Cubic MnIr2Si from first principles

This crystal was derived from MnRh2Al (Fm-3m) by replacing Al by Si, then replacing Rh by Ir.

VASP relaxed the cell in r2SCAN, with PBE PAW potentials (Si, Mn_pv, Ir), a 500 eV cutoff, Gaussian smearing of 0.1 eV. That geometry also served for PBEsol+SOC (VASP). A copy was also relaxed with PBEsol (VASP).

Computing times, on virtual CPUs of a shared Intel Xeon server
Method | k-points | One run
r2SCAN (VASP) | 11×11×11 | not given
r2SCAN (GPAW) | 11×11×11 | 94 s on 8 CPUs
PBEsol (VASP) | 11×11×11 | not given
PBEsol+SOC (VASP) | 11×11×11 | not given
TPSS (VASP) | 11×11×11 | not given
OFR2 (VASP) | 11×11×11 | not given
HSE06 (VASP) | 10×10×10 | not given
RPA@PBEsol (VASP) | n/a | not given
PBEsol+DMFT (w2dynamics) | 18×18×18 | not given
One run is the wall time to compute the 4-atom cell from scratch, at fixed geometry with those k-points, plus any analysis of its bands, orbitals and charges, which differs between methods. HSE06 (VASP) takes its exact exchange from every second k-point along each axis. The RPA's time for a cell covers about twenty starts of its program, on the primitive cell and several k-meshes, which count as one run. DMFT's k-points and times are for primitive cells, which can have fewer atoms, and one run covers its bands and all the iterations of its loop.

A machine-learned potential finds that this structure, once disturbed, distorts and gains at least 68 meV per atom. The formation energy's elemental references include antiferromagnetic fcc Mn. The density of states is a broadened average over interpolated bands, and can be 20% or more from the value at the Fermi level itself. Bulk MnIr2Si was computed with parallel spins. At its relaxed geometry under PBEsol, one antiparallel start ends about 20 meV per magnetic atom higher, and no other order was tried.

Property | r2SCAN | PBEsol | PBEsol+SOC
Formation energy (eV/atom) | −0.552 | −0.360 | n/a
Spin moment per atom (μB) | 1.25 | 1.24 | 1.19
Volume per atom (Å³) | 13.46 | 13.26 | n/a
Density of states at E_F (states/eV per atom) | 0.28 | 0.58 | 0.61

It has no band gap in r2SCAN, and the states at the Fermi level are mainly Ir d. It has none in HSE06 either. In GPAW, r2SCAN gives a formation energy of −0.507 eV/atom. LDA in the program GPAW disagrees on the density of states at E_F, giving 0.89 states/eV per atom. Local-orbital LDA in the program SIESTA disagrees on the density of states at E_F, giving 0.79 states/eV per atom. Dynamical mean-field theory (PBEsol+DMFT in w2dynamics; U = 6 eV and J = 0.76 eV on Mn d) describes the paramagnet at 600 K. Such results depend on U and J. The paramagnet is a bad metal, in which d electrons of Mn scatter too strongly to form quasiparticles, so it has no mass enhancement. It has unscreened d moments of up to 3.8 μB.

At 0 K, r2SCAN finds it unstable against strain. The RPA's numerical error is about 5 meV per atom in a crystal with a clear gap and 15 in one without (40 in a magnetic metal), or at times three times that, so it doesn't resolve smaller differences. Its formation energies count from magnetic elements whose own energies can be 0.1 to 0.2 eV per atom off. In RPA@PBEsol (VASP), at the r2SCAN geometry and so with some strain energy, this crystal's formation energy from the elements is −0.452 eV/atom.

The crystal is cubic (Fm-3m). Its primitive cell in POSCAR format:
MnIr2Si
1.0
0 2.9969 2.9969
2.9969 0 2.9969
2.9969 2.9969 0
Si Mn Ir
1 1 2
Direct
0.5 0.5 0.5
0 0 0
0.25 0.25 0.25
0.75 0.75 0.75